Relaxed structures: Cs2RuF6

In Cs2RuF6, every Cs atom was replaced by K or Rb. Each began in the structure of Cs2RuF6, and the atoms and the lattice relaxed within its symmetry.

Cs2RuF6 (P-3m1), spin-polarized, relaxed in LDA (SIESTA):
{"group": "P-3m1", "cell": {"a": 5.968, "c": 4.683}, "sites": [["Cs", "2d", "1/3", "2/3", 0.2854], ["F", "6i", 0.1546, 0.3092, 0.7737], ["Ru", "1a", 0, 0, 0]]}

K2RuF6 (P-3m1), spin-polarized, relaxed in PBEsol (our DFT code):
{"group": "P-3m1", "cell": {"a": 5.74, "c": 4.642}, "sites": [["F", "6i", 0.1616, 0.3233, 0.7722], ["K", "2d", "1/3", "2/3", 0.2885], ["Ru", "1a", 0, 0, 0]]}

K2RuF6 (P-3m1), spin-polarized, relaxed in LDA (SIESTA):
{"group": "P-3m1", "cell": {"a": 5.551, "c": 4.356}, "sites": [["F", "6i", 0.1673, 0.3346, 0.7621], ["K", "2d", "1/3", "2/3", 0.2769], ["Ru", "1a", 0, 0, 0]]}

Rb2RuF6 (P-3m1), spin-polarized, relaxed in PBEsol (our DFT code):
{"group": "P-3m1", "cell": {"a": 5.917, "c": 4.813}, "sites": [["F", "6i", 0.1565, 0.313, 0.7785], ["Rb", "2d", "1/3", "2/3", 0.2895], ["Ru", "1a", 0, 0, 0]]}

Rb2RuF6 (P-3m1), spin-polarized, relaxed in r2SCAN (our DFT code):
{"group": "P-3m1", "cell": {"a": 5.929, "c": 4.777}, "sites": [["F", "6i", 0.1565, 0.3129, 0.7764], ["Rb", "2d", "1/3", "2/3", 0.2916], ["Ru", "1a", 0, 0, 0]]}

Rb2RuF6 (P-3m1), spin-polarized, relaxed in LDA (SIESTA):
{"group": "P-3m1", "cell": {"a": 5.722, "c": 4.513}, "sites": [["F", "6i", 0.1617, 0.3235, 0.7675], ["Rb", "2d", "1/3", "2/3", 0.2813], ["Ru", "1a", 0, 0, 0]]}

Rb2RuF6 (P-3m1), held on the lattice of Cs2RuF6, spin-polarized, relaxed in PBEsol (our DFT code) (doubtful):
{"group": "P-3m1", "cell": {"a": 6.169, "c": 5.031}, "sites": [["F", "6i", 0.151, 0.3019, 0.7887], ["Rb", "2d", "1/3", "2/3", 0.2672], ["Ru", "1a", 0, 0, 0]]}

Rb2RuF6 (P-3m1), held on the lattice of Cs2RuF6, spin-polarized, relaxed in r2SCAN (our DFT code):
{"group": "P-3m1", "cell": {"a": 6.22, "c": 4.999}, "sites": [["F", "6i", 0.15, 0.2999, 0.7863], ["Rb", "2d", "1/3", "2/3", 0.279], ["Ru", "1a", 0, 0, 0]]}

Rb2RuF6 (P-3m1), held on the lattice of Cs2RuF6, spin-polarized, relaxed in LDA (SIESTA):
{"group": "P-3m1", "cell": {"a": 5.967, "c": 4.685}, "sites": [["F", "6i", 0.1562, 0.3123, 0.7763], ["Rb", "2d", "1/3", "2/3", 0.2778], ["Ru", "1a", 0, 0, 0]]}
